Computed properties of Ca4Ti2SiGeO12 (I4/mmm)

Ca4Ti2SiGeO12 was derived from Ca2TiSiO6 (Fm-3m) by rearranging the Si and Ti atoms into a pattern of space group P4/mmm, then replacing 50% of the Si by Ge in an ordered pattern.

We optimised the atoms and lattice with plane-wave PBEsol in VASP, keeping the symmetry. We then ran mBJ (VASP) on the result. For comparison we relaxed it with the machine-learned potential MACE-MPA-0+D3(BJ).

Computing times, on virtual CPUs of a shared server
Method | k-points | One run
PBEsol (VASP) | 4×4×4 | 3.9 min on 1 CPU
mBJ (VASP) | 4×4×4 | 20 min on 2 CPUs
MACE-MPA-0+D3(BJ) | n/a | under 1 s on 1 CPU
One run is the wall time to compute the 20-atom cell from scratch, at fixed geometry with those k-points, plus any analysis of its bands, orbitals and charges, which differs between methods.

A machine-learned potential finds that this structure, once disturbed, distorts and gains at least 30 meV per atom.

The crystal is tetragonal, I4/mmm (No. 139), with a = 5.341 Å, c = 14.869 Å. Its sites are O 8f (1/4, 1/4, 1/4), 8h (0.242, 0.242, 0), 4e (0, 0, 0.3787), 4e (0, 0, 0.1177); Ge 2b (0, 0, 1/2); Si 2a (0, 0, 0); Ti 4e (0, 0, 0.2469); Ca 8g (0, 1/2, 0.1203). Ti has 6 O at 1.89 to 1.96 Å; Si has 6 O at 1.75 to 1.83 Å; Ge has 6 O at 1.80 to 1.95 Å.

Band gap (eV): PBEsol gives 1.83, mBJ gives 2.84
Formation energy (eV/atom): PBEsol gives −2.941, MACE-MPA-0+D3(BJ) gives −3.053
Volume per atom (Å³): PBEsol gives 10.60, MACE-MPA-0+D3(BJ) gives 10.72

In PBEsol the gap is direct in this ordered cell; the valence edge is mainly O p; the conduction edge is mainly Ti d.

At 0 K, PBEsol finds it unstable, with imaginary vibration at the zone centre (down to 213i cm⁻¹).